Relaxed structures: LaPrCl6

Biaxial strain was applied to LaPrCl6 in the (0001) plane. Positive strain is tensile. The atoms and the rest of the lattice relaxed, so that the only stress is the imposed one.

LaPrCl6 (P-6), spin-polarized, relaxed in PBEsol (VASP):
{"group": "P-6", "cell": {"a": 7.405, "c": 4.251}, "sites": [["Cl", "3j", 0.386, 0.3028, 0], ["Cl", "3k", 0.0895, 0.3916, 0.5], ["La", "1f", "2/3", "1/3", 0.5], ["Pr", "1c", "1/3", "2/3", 0]]}

LaPrCl6 (P-6), +0.8% biaxial strain in the (0001) plane, spin-polarized, relaxed in PBEsol (VASP):
{"group": "P-6", "cell": {"a": 7.464, "c": 4.222}, "sites": [["Cl", "3j", 0.3873, 0.3037, 0], ["Cl", "3k", 0.0899, 0.3931, 0.5], ["La", "1f", "2/3", "1/3", 0.5], ["Pr", "1c", "1/3", "2/3", 0]]}

LaPrCl6 (P-6), +1.6% biaxial strain in the (0001) plane, spin-polarized, relaxed in PBEsol (VASP):
{"group": "P-6", "cell": {"a": 7.524, "c": 4.194}, "sites": [["Cl", "3j", 0.3888, 0.3045, 0], ["Cl", "3k", 0.0905, 0.3946, 0.5], ["La", "1f", "2/3", "1/3", 0.5], ["Pr", "1c", "1/3", "2/3", 0]]}

LaPrCl6 (P-6), +2.4% biaxial strain in the (0001) plane, spin-polarized, relaxed in PBEsol (VASP):
{"group": "P-6", "cell": {"a": 7.583, "c": 4.167}, "sites": [["Cl", "3j", 0.3901, 0.305, 0], ["Cl", "3k", 0.0912, 0.3961, 0.5], ["La", "1f", "2/3", "1/3", 0.5], ["Pr", "1c", "1/3", "2/3", 0]]}

LaPrCl6 (P-6), +2.4% biaxial strain in the (0001) plane, other dimensions held, spin-polarized, relaxed in PBEsol (VASP):
{"group": "P-6", "cell": {"a": 7.583, "c": 4.25}, "sites": [["Cl", "3j", 0.3929, 0.3079, 0], ["Cl", "3k", 0.0913, 0.3983, 0.5], ["La", "1f", "2/3", "1/3", 0.5], ["Pr", "1c", "1/3", "2/3", 0]]}
